Relaxed structures: NbMoS4

A uniaxial stress strained NbMoS4 along [1-100]. Positive strain is tensile. The atoms and the rest of the lattice relaxed, so that the only stress is the imposed one.

NbMoS4 (P-6m2), -1% uniaxial strain along [1-100], relaxed in PBE+D3(BJ) (VASP):
{"group": "Amm2", "cell": {"a": 11.964, "b": 3.233, "c": 5.525}, "sites": [["Mo", "2a", 0, 0, 0.6665], ["Nb", "2b", 0.5, 0, 0.3332], ["S", "4c", 0.1288, 0, 0.3324], ["S", "4c", 0.3666, 0, 0.6678]]}

NbMoS4 (P-6m2), -0.5% uniaxial strain along [1-100], relaxed in PBE+D3(BJ) (VASP):
{"group": "Amm2", "cell": {"a": 11.96, "b": 3.228, "c": 5.553}, "sites": [["Mo", "2a", 0, 0, 0.6667], ["Nb", "2b", 0.5, 0, 0.3332], ["S", "4c", 0.1287, 0, 0.3329], ["S", "4c", 0.3667, 0, 0.6672]]}

NbMoS4 (P-6m2), +0.5% uniaxial strain along [1-100], relaxed in PBE+D3(BJ) (VASP):
{"group": "Amm2", "cell": {"a": 11.951, "b": 3.219, "c": 5.609}, "sites": [["Mo", "2a", 0, 0, 0.3333], ["Nb", "2b", 0.5, 0, 0.6665], ["S", "4c", 0.1285, 0, 0.6663], ["S", "4c", 0.3669, 0, 0.3337]]}

NbMoS4 (P-6m2), +1% uniaxial strain along [1-100], relaxed in PBE+D3(BJ) (VASP):
{"group": "Amm2", "cell": {"a": 11.946, "b": 3.214, "c": 5.636}, "sites": [["Mo", "2a", 0, 0, 0.3333], ["Nb", "2b", 0.5, 0, 0.6664], ["S", "4c", 0.1284, 0, 0.6659], ["S", "4c", 0.3671, 0, 0.3342]]}

NbMoS4 (P-6m2), +1% uniaxial strain along [1-100], other dimensions held, relaxed in PBE+D3(BJ) (VASP):
{"group": "Amm2", "cell": {"a": 11.955, "b": 3.222, "c": 5.636}, "sites": [["Mo", "2a", 0, 0, 0.3333], ["Nb", "2b", 0.5, 0, 0.6665], ["S", "4c", 0.1283, 0, 0.6661], ["S", "4c", 0.3672, 0, 0.334]]}
